Relaxed structures: Ba2CaBiO6

One point defect at a time was put into Ba2CaBiO6: O vacancy; Ba vacancy. The perfect cell has 30 atoms. Its lattice was held, and the atoms relaxed.

A neutral O vacancy in Ba2CaBiO6 (R-3), 30-atom cell, relaxed in r2SCAN:
29
Lattice="-3.0756 -5.3271 0 3.0756 -5.3271 0 0 0 14.7849" pbc="T T T"
O 1.336 -6.024 1.224
Ba 0.057 -3.576 1.203
O 0.313 -8.836 1.269
O -1.58 -6.533 1.314
Bi 0.068 -7.134 2.461
Ba -2.985 -5.36 3.482
O -1.35 -2.395 3.6
O -0.119 -5.428 3.67
O -1.222 -8.189 3.782
Ca 0.021 -3.571 4.97
O -1.914 -4.433 5.855
Ba 0.065 -7.137 5.95
O -0.197 -1.758 6.473
O 1.104 -4.829 6.798
Bi 0.002 -10.512 7.308
O -0.028 -8.691 8.346
Ba -0.009 -3.356 8.731
O -1.953 -6.031 8.807
Ca -0.108 -7.05 9.914
O 0.436 -5.077 10.839
O -1.506 -2.793 11.027
O -1.659 -7.688 11.248
Ba -3.011 -5.273 11.268
Bi 0.041 -3.547 12.274
O -1.313 -4.74 13.338
O 1.618 -4.224 13.471
Ba 0.041 -7.138 13.621
O -0.302 -1.949 13.572
Ca -3.032 -5.368 14.756

A neutral O vacancy in Ba2CaBiO6 (R-3), 30-atom cell, relaxed in PBEsol:
29
Lattice="-3.0637 -5.3065 0 3.0637 -5.3065 0 0 0 14.6519" pbc="T T T"
O 1.31 -5.961 1.2
Ba 0.058 -3.569 1.187
O 0.374 -8.819 1.251
O -1.597 -6.56 1.288
Bi 0.073 -7.115 2.438
Ba -2.957 -5.342 3.442
O -0.167 -5.409 3.643
O -1.31 -2.348 3.579
O -1.193 -8.21 3.756
Ca 0.029 -3.564 4.929
O -1.927 -4.395 5.773
Ba 0.094 -7.122 5.883
O -0.198 -1.761 6.414
O 1.059 -4.832 6.767
Bi -0.011 -10.462 7.243
O -0.054 -8.616 8.248
Ba 0.013 -3.313 8.662
O -1.988 -6.001 8.769
Ca -0.102 -7.007 9.822
O 0.484 -5.048 10.717
O -1.53 -2.821 10.918
O -1.667 -7.614 11.141
Ba -2.994 -5.243 11.175
Bi 0.044 -3.535 12.163
O -1.281 -4.771 13.227
O 1.647 -4.167 13.36
Ba 0.038 -7.121 13.509
O -0.349 -1.942 13.459
Ca -3.017 -5.356 14.623

A neutral Ba vacancy in Ba2CaBiO6 (R-3), 30-atom cell, relaxed in r2SCAN:
29
Lattice="-3.0756 -5.3271 0 3.0756 -5.3271 0 0 0 14.7849" pbc="T T T"
Ca 0 0 0.067
O 0.312 -8.695 1.125
O -1.535 -6.577 1.125
O 1.223 -6.036 1.125
Ba 0 -3.551 1.315
Bi 0 -7.103 2.426
O -1.394 -8.069 3.613
O 1.534 -7.827 3.613
O -0.14 -5.413 3.613
Ca 0 -3.551 4.909
Ba 0 -7.103 6.014
O 1.373 -4.71 6.362
O -1.69 -4.161 6.362
O 0.317 -1.783 6.362
Bi 0 0 7.368
O -0.287 -8.997 8.633
O 1.784 -6.405 8.633
O -1.496 -5.907 8.633
Ba 0 -3.551 8.629
Ca 0 -7.103 9.855
O 0.301 -5.24 11.14
O -1.613 -2.968 11.14
O 1.312 -2.446 11.14
Ba 0 0 11.095
Bi 0 -3.551 12.331
Ba 0 -7.103 13.543
O -1.328 -4.657 13.496
O 1.622 -4.149 13.496
O -0.294 -1.848 13.496

A neutral Ba vacancy in Ba2CaBiO6 (R-3), 30-atom cell, relaxed in PBEsol:
29
Lattice="-3.0637 -5.3065 0 3.0637 -5.3065 0 0 0 14.6519" pbc="T T T"
Ca 0 0 0.068
O 0.382 -8.658 1.089
O -1.562 -6.615 1.089
O 1.179 -5.953 1.089
Ba 0 -3.538 1.291
Bi 0 -7.075 2.395
O -1.382 -8.061 3.59
O 1.544 -7.779 3.59
O -0.163 -5.386 3.59
Ca 0 -3.538 4.872
Ba 0 -7.075 5.953
O 1.321 -4.747 6.315
O -1.708 -4.077 6.315
O 0.387 -1.789 6.315
Bi 0 0 7.303
O -0.352 -8.964 8.573
O 1.812 -6.436 8.573
O -1.459 -5.826 8.573
Ba 0 -3.538 8.554
Ca 0 -7.075 9.765
O 0.359 -5.224 11.031
O -1.64 -3.005 11.031
O 1.281 -2.384 11.031
Ba 0 0 10.984
Bi 0 -3.538 12.22
Ba 0 -7.075 13.427
O -1.297 -4.696 13.38
O 1.651 -4.082 13.38
O -0.354 -1.835 13.38
